Relaxed structures: PbO

Sheets with different numbers of (001) layers were taken from layered PbO, stacked as in the bulk. Each sheet stands free in vacuum, and its atoms and in-plane lattice relaxed.

A sheet of PbO (P4/nmm), 1 layer, relaxed in rVV10:
4
Lattice="4.0399 0 0 0 4.0399 0 0 0 15.3881" pbc="T T F"
Pb 2.02 0 6.476
O 0 0 7.694
O 2.02 2.02 7.694
Pb 0 2.02 8.912

A sheet of PbO (P4/nmm), 2 layers, relaxed in rVV10:
8
Lattice="4.0574 0 0 0 4.0574 0 0 0 20.3796" pbc="T T F"
Pb 2.029 0 6.441
O 0 0 7.65
O 2.029 2.029 7.65
Pb 0 2.029 8.857
Pb 2.029 0 11.523
O 0 0 12.73
O 2.029 2.029 12.73
Pb 0 2.029 13.938

A sheet of PbO (P4/nmm), 3 layers, relaxed in rVV10:
12
Lattice="4.0638 0 0 0 4.0638 0 0 0 25.3712" pbc="T T F"
Pb 2.032 0 6.429
O 0 0 7.634
O 2.032 2.032 7.634
Pb 0 2.032 8.838
Pb 2.032 0 11.485
O 0 0 12.686
O 2.032 2.032 12.686
Pb 0 2.032 13.887
Pb 2.032 0 16.533
O 0 0 17.738
O 2.032 2.032 17.738
Pb 0 2.032 18.943

A sheet of PbO (P4/nmm), 4 layers, relaxed in rVV10:
16
Lattice="4.0685 0 0 0 4.0685 0 0 0 30.3628" pbc="T T F"
Pb 2.034 0 6.424
O 0 0 7.627
O 2.034 2.034 7.627
Pb 0 2.034 8.83
Pb 2.034 0 11.47
O 0 0 12.669
O 2.034 2.034 12.669
Pb 0 2.034 13.868
Pb 2.034 0 16.495
O 0 0 17.694
O 2.034 2.034 17.694
Pb 0 2.034 18.893
Pb 2.034 0 21.533
O 0 0 22.736
O 2.034 2.034 22.736
Pb 0 2.034 23.939
